Crystal record: CdPbSnS3 (Pm)

This crystal was modelled from Pb2SnS3 (P21/m; itself made from PbS by substitution) by replacing 50% of the Pb by Cd in an ordered pattern.

How was it computed?
The geometry is from PBE (Quantum ESPRESSO, 50 Ry cutoff) under symmetry constraints. Values from the machine-learned potential PET-MAD-S 1.6 and r2SCAN (VASP) follow a separate relaxation.

Computing times, on virtual CPUs of a shared server
Method | k-points | One run
PBE (Quantum ESPRESSO) | 3×6×2 | 2.9 min on 4 CPUs
r2SCAN (VASP) | 3×6×2 | not given
r2SCAN0 (VASP) | 2×3×1 | not given
PET-MAD-S 1.6 | n/a | under 1 s on 1 CPU
One run is the wall time to compute the 12-atom cell from scratch, at fixed geometry with those k-points, plus any analysis of its bands, orbitals and charges, which differs between methods.

Spin-orbit coupling is left out of the properties listed below, though the crystal holds Pb. The formation energy's elemental references include the S8 molecule.

Where are the atoms?
The crystal is monoclinic (Pm). Its primitive cell in extended XYZ format, in Å:
12
Lattice="-7.1465 0 0.0973 0 -4.0889 0 -0.1392 0 10.4124" pbc="T T T"
S -3.251 -1.022 7.344
S -7.001 -3.067 6.796
S -0.459 -1.022 3.299
S -1.925 -3.067 0.075
S -3.863 -3.067 3.767
S -5.498 -1.022 0.479
Sn -4.264 -3.067 8.818
Sn -3.033 -1.022 1.798
Pb -0.73 -1.022 8.591
Pb -5.315 -1.022 5.243
Cd -6.696 -3.067 1.64
Cd -1.54 -3.067 4.796

Sn has 6 S at 2.72 to 3.40 Å; Pb has 6 S at 2.81 to 3.14 Å.

What does the calculation predict?
Band gap (eV): PBE gives 0.21, r2SCAN gives 0.26
Formation energy (eV/atom): PBE gives −0.478, PET-MAD-S 1.6 gives −0.599, r2SCAN gives −0.580
Volume per atom (Å³): PBE gives 25.35, PET-MAD-S 1.6 gives 24.91, r2SCAN gives 24.50

The PBE gap is so narrow that the bands may be crossed or inverted.

What is known of its stability?
At 0 K, PET-MAD-S 1.6 finds it unstable against strain. Its PBE energy of mixing from Pb2SnS3 and Cd2SnS3 in the P21/m structure is +20 meV/atom.